V2Zr2S5Se3 (Pm)

V2Zr2S5Se3 was derived from V2Sn2S5Se3 (Pm; itself made from SnS2 by substitution) by replacing Sn by Zr.

How was it computed?
rev-vdW-DF2: plane-wave DFT (VASP), gave the structure
r2SCAN+D3(BJ): meta-GGA DFT (VASP), at the rev-vdW-DF2 geometry

Computing times, on virtual CPUs of a shared Intel Xeon server
Method | k-points | One run
rev-vdW-DF2 (VASP) | 5×10×3 | not given
r2SCAN+D3(BJ) (VASP) | 5×10×3 | not given
HSE06+D3(BJ) (VASP) | 3×5×2 | not given
PBEsol+DMFT (w2dynamics) | 10×6×4 | 16 min on 8 CPUs
One run is the wall time to compute the 12-atom cell from scratch, at fixed geometry with those k-points, plus any analysis of its bands, orbitals and charges, which differs between methods. DMFT's k-points and times are for primitive cells, which can have fewer atoms, and one run covers its bands and all the iterations of its loop.

The formation energy's elemental references include the S8 molecule. The density of states is a broadened average over interpolated bands, and can be 20% or more from the value at the Fermi level itself. The spins were started parallel, and another order may lie lower.

Where are the atoms?
The crystal is monoclinic (Pm). Its primitive cell in fractional coordinates:
a, b, c = 6.061, 3.484, 11.721 Å; α, β, γ = 90°, 90.43°, 90°
S 0.1456 0.5 0.8791
S 0.8501 0.5 0.117
S 0.678 0 0.374
S 0.8518 0.5 0.6224
S 0.6852 0 0.8674
V 0.0026 0 0.9994
V 0.9909 0 0.5045
Se 0.322 0 0.1364
Se 0.1441 0.5 0.3683
Se 0.315 0 0.6419
Zr 0.5079 0.5 0.9901
Zr 0.5068 0.5 0.4996

What does the calculation predict?
Property | Method and value
Formation energy (eV/atom) | rev-vdW-DF2 gives −1.171
Spin moment per atom (μB) | rev-vdW-DF2 gives 0.17, r2SCAN+D3(BJ) gives 0.17
Volume per atom (Å³) | rev-vdW-DF2 gives 20.62
Density of states within 0.4 eV of E_F (states/eV per atom) | rev-vdW-DF2 gives 0.54, r2SCAN+D3(BJ) gives 0.41

It has no band gap in rev-vdW-DF2, and the states at the Fermi level are mainly V d. Dynamical mean-field theory (PBEsol+DMFT in w2dynamics; U = 4.9 eV and J = 0.64 eV on V d; a static U of 3 eV on S p and 3 eV on Se p) describes the paramagnet at 600 K. Such results depend on U and J, and some true Mott insulators stay metals. The paramagnet is a Fermi liquid. It has a mass enhancement of 1.7 and unscreened d moments of up to 1.0 μB.